Relaxed structures: Al4C3

In Al4C3, one C atom in 21 (6-fold site) was replaced by F, S or Cl. All runs used one cell of 49 atoms, in which the atoms and the lattice relaxed.

Al4C3 (R-3m), relaxed in r2SCAN+D3(BJ)-ATM:
{"group": "R-3m", "cell": {"a": 3.328, "c": 24.877}, "sites": [["Al", "6c", 0, 0, 0.1301], ["Al", "6c", 0, 0, 0.2935], ["C", "3a", 0, 0, 0], ["C", "6c", 0, 0, 0.2168]]}

S substituting for C (6-fold site) in Al4C3 (R-3m), 1 in 21, relaxed in r2SCAN:
{"group": "R-3", "cell": {"a": 8.921, "c": 25.031}, "sites": [["Al", "6c", 0, 0, 0.1275], ["Al", "6c", 0, 0, 0.2941], ["Al", "18f", 0.0461, 0.8099, 0.7977], ["Al", "18f", 0.049, 0.8112, 0.536], ["Al", "18f", 0.0531, 0.8138, 0.3737], ["Al", "18f", 0.0554, 0.6106, 0.6253], ["C", "6c", 0, 0, 0.2164], ["C", "18f", 0.0468, 0.8111, 0.6659], ["C", "18f", 0.0483, 0.8088, 0.8833], ["C", "18f", 0.0488, 0.8104, 0.4504], ["S", "3a", 0, 0, 0]]}

S substituting for C (6-fold site) in Al4C3 (R-3m), 1 in 21, relaxed in PBEsol:
{"group": "R-3", "cell": {"a": 8.919, "c": 25.079}, "sites": [["Al", "6c", 0, 0, 0.1271], ["Al", "6c", 0, 0, 0.294], ["Al", "18f", 0.0461, 0.8099, 0.7975], ["Al", "18f", 0.049, 0.8111, 0.5362], ["Al", "18f", 0.0525, 0.8136, 0.3739], ["Al", "18f", 0.0553, 0.6102, 0.6253], ["C", "6c", 0, 0, 0.2164], ["C", "18f", 0.046, 0.8109, 0.666], ["C", "18f", 0.0484, 0.8089, 0.8833], ["C", "18f", 0.0488, 0.8103, 0.4506], ["S", "3a", 0, 0, 0]]}

S substituting for C (6-fold site) in Al4C3 (R-3m), 1 in 21, relaxed in r2SCAN+D3(BJ)-ATM:
{"group": "R-3", "cell": {"a": 8.897, "c": 24.958}, "sites": [["Al", "6c", 0, 0, 0.1275], ["Al", "6c", 0, 0, 0.2941], ["Al", "18f", 0.0461, 0.8098, 0.7977], ["Al", "18f", 0.049, 0.8112, 0.536], ["Al", "18f", 0.053, 0.8137, 0.3737], ["Al", "18f", 0.0555, 0.6106, 0.6253], ["C", "6c", 0, 0, 0.2164], ["C", "18f", 0.0467, 0.8111, 0.6659], ["C", "18f", 0.0483, 0.8089, 0.8833], ["C", "18f", 0.0488, 0.8104, 0.4504], ["S", "3a", 0, 0, 0]]}

Cl substituting for C (6-fold site) in Al4C3 (R-3m), 1 in 21, relaxed in r2SCAN:
{"group": "R-3", "cell": {"a": 8.936, "c": 25.14}, "sites": [["Al", "6c", 0, 0, 0.1275], ["Al", "6c", 0, 0, 0.2941], ["Al", "18f", 0.0377, 0.4315, 0.6237], ["Al", "18f", 0.0456, 0.236, 0.7981], ["Al", "18f", 0.0496, 0.2377, 0.5358], ["Al", "18f", 0.0557, 0.2413, 0.3741], ["C", "6c", 0, 0, 0.2161], ["C", "18f", 0.0476, 0.236, 0.6656], ["C", "18f", 0.0484, 0.2392, 0.8833], ["C", "18f", 0.0491, 0.2385, 0.4507], ["Cl", "3a", 0, 0, 0]]}

Cl substituting for C (6-fold site) in Al4C3 (R-3m), 1 in 21, relaxed in PBEsol:
{"group": "R-3", "cell": {"a": 8.935, "c": 25.17}, "sites": [["Al", "6c", 0, 0, 0.1273], ["Al", "6c", 0, 0, 0.294], ["Al", "18f", 0.0392, 0.6063, 0.6239], ["Al", "18f", 0.0457, 0.8097, 0.7978], ["Al", "18f", 0.0496, 0.8117, 0.536], ["Al", "18f", 0.0546, 0.8144, 0.3742], ["C", "6c", 0, 0, 0.2162], ["C", "18f", 0.0463, 0.811, 0.6658], ["C", "18f", 0.0485, 0.8093, 0.8833], ["C", "18f", 0.0492, 0.8107, 0.4508], ["Cl", "3a", 0, 0, 0]]}

Cl substituting for C (6-fold site) in Al4C3 (R-3m), 1 in 21, relaxed in r2SCAN+D3(BJ)-ATM:
{"group": "R-3", "cell": {"a": 8.911, "c": 25.067}, "sites": [["Al", "6c", 0, 0, 0.1275], ["Al", "6c", 0, 0, 0.2941], ["Al", "18f", 0.0381, 0.6063, 0.6238], ["Al", "18f", 0.0457, 0.8096, 0.7981], ["Al", "18f", 0.0496, 0.8119, 0.5358], ["Al", "18f", 0.0556, 0.8143, 0.3741], ["C", "6c", 0, 0, 0.2162], ["C", "18f", 0.0477, 0.8116, 0.6656], ["C", "18f", 0.0484, 0.8093, 0.8833], ["C", "18f", 0.0492, 0.8106, 0.4507], ["Cl", "3a", 0, 0, 0]]}
